Relaxed structures: NbC

Biaxial strain was applied to NbC in the (111) plane. Positive strain is tensile. The atoms and the rest of the lattice relaxed, so that the only stress is the imposed one.

NbC (Fm-3m), -1.5% biaxial strain in the (111) plane, relaxed in PBEsol (VASP):
{"group": "R-3m", "cell": {"a": 3.098, "c": 7.795}, "sites": [["C", "3a", 0, 0, 0], ["Nb", "3b", 0, 0, 0.5]]}

NbC (Fm-3m), -1.5% biaxial strain in the (111) plane, relaxed in PBE (GPAW):
{"group": "R-3m", "cell": {"a": 3.119, "c": 7.844}, "sites": [["C", "3a", 0, 0, 0], ["Nb", "3b", 0, 0, 0.5]]}

NbC (Fm-3m), -1.5% biaxial strain in the (111) plane, relaxed in r2SCAN (GPAW):
{"group": "R-3m", "cell": {"a": 3.118, "c": 7.838}, "sites": [["C", "3a", 0, 0, 0], ["Nb", "3b", 0, 0, 0.5]]}

NbC (Fm-3m), -3% biaxial strain in the (111) plane, relaxed in PBEsol (VASP):
{"group": "R-3m", "cell": {"a": 3.051, "c": 7.884}, "sites": [["C", "3a", 0, 0, 0], ["Nb", "3b", 0, 0, 0.5]]}

NbC (Fm-3m), -3% biaxial strain in the (111) plane, relaxed in PBE (GPAW):
{"group": "R-3m", "cell": {"a": 3.071, "c": 7.931}, "sites": [["C", "3a", 0, 0, 0], ["Nb", "3b", 0, 0, 0.5]]}

NbC (Fm-3m), -3% biaxial strain in the (111) plane, relaxed in r2SCAN (GPAW):
{"group": "R-3m", "cell": {"a": 3.071, "c": 7.922}, "sites": [["C", "3a", 0, 0, 0], ["Nb", "3b", 0, 0, 0.5]]}

NbC (Fm-3m), -4.5% biaxial strain in the (111) plane, relaxed in PBEsol (VASP):
{"group": "R-3m", "cell": {"a": 3.004, "c": 7.973}, "sites": [["C", "3a", 0, 0, 0], ["Nb", "3b", 0, 0, 0.5]]}

NbC (Fm-3m), -4.5% biaxial strain in the (111) plane, relaxed in PBE (GPAW):
{"group": "R-3m", "cell": {"a": 3.024, "c": 8.019}, "sites": [["C", "3a", 0, 0, 0], ["Nb", "3b", 0, 0, 0.5]]}

NbC (Fm-3m), -4.5% biaxial strain in the (111) plane, relaxed in r2SCAN (GPAW):
{"group": "R-3m", "cell": {"a": 3.023, "c": 8.006}, "sites": [["C", "3a", 0, 0, 0], ["Nb", "3b", 0, 0, 0.5]]}

NbC (Fm-3m), -4.5% biaxial strain in the (111) plane, other dimensions held, relaxed in PBEsol (VASP):
{"group": "R-3m", "cell": {"a": 3.004, "c": 7.704}, "sites": [["C", "3a", 0, 0, 0], ["Nb", "3b", 0, 0, 0.5]]}

NbC (Fm-3m), -4.5% biaxial strain in the (111) plane, other dimensions held, relaxed in PBE (GPAW):
{"group": "R-3m", "cell": {"a": 3.024, "c": 7.756}, "sites": [["C", "3a", 0, 0, 0], ["Nb", "3b", 0, 0, 0.5]]}

NbC (Fm-3m), -4.5% biaxial strain in the (111) plane, other dimensions held, relaxed in r2SCAN (GPAW):
{"group": "R-3m", "cell": {"a": 3.023, "c": 7.755}, "sites": [["C", "3a", 0, 0, 0], ["Nb", "3b", 0, 0, 0.5]]}
